Computed properties of Ge2SbGaTe2Se3 (P3m1)

This crystal was built from Ge2SbGaTe5 (P3m1; itself made from Ge2Sb2Te5 by substitution) by replacing 60% of the Te by Se in an ordered pattern.

Structure relaxed by rVV10 in a DFT program.

Computing times, on virtual CPUs of a shared Intel Xeon (Granite Rapids) server
Method | k-points | One run
rVV10 | 9×9×2 | 2.4 min on 1 CPU
r2SCAN | 9×9×2 | 72 s on 1 CPU
One run is the wall time to compute the 9-atom cell from scratch, at fixed geometry with those k-points, plus any analysis of its bands, orbitals and charges, which differs between methods.

A machine-learned potential finds that this structure, once disturbed, distorts and gains at least 30 meV per atom. Spin-orbit coupling is left out of the properties listed below, though the crystal holds Te. The geometry comes from the rVV10 functional, which tends to make lattice constants too large, by up to about 3%.

Trigonal, P3m1 (No. 156), with a = 4.130 Å, c = 16.372 Å
Ga 1a (0, 0, 0.3218)
Ge 1b (1/3, 2/3, 0.8917), 1c (2/3, 1/3, 0.1174)
Sb 1a (0, 0, 0.6761)
Te 1a (0, 0, 0.0029), 1c (2/3, 1/3, 0.4057)
Se 1c (2/3, 1/3, 0.7934), 1b (1/3, 2/3, 0.2104), 1b (1/3, 2/3, 0.5807)

Method | Band gap (eV) | Formation energy (eV/atom) | Volume per atom (Å³)
rVV10 | 0.05 | −0.203 | 26.87